Relaxed structures: WAs4

In WAs4, a fraction x of the W atoms was replaced by V. Every composition used one cell of 10 atoms with 2 of these sites, and the atoms and the lattice relaxed.

VWAs8 (C2), relaxed in PBEsol:
{"group": "C2", "cell": {"a": 5.683, "b": 11.702, "c": 6.128, "beta": 110.05}, "sites": [["As", "4c", 0.228, 0.2848, 0.0595], ["As", "4c", 0.2294, 0.7125, 0.5549], ["As", "4c", 0.2316, 0.5903, 0.086], ["As", "4c", 0.2332, 0.4123, 0.5743], ["V", "2b", 0, 0.0566, 0.5], ["W", "2a", 0, 0.9435, 0]]}
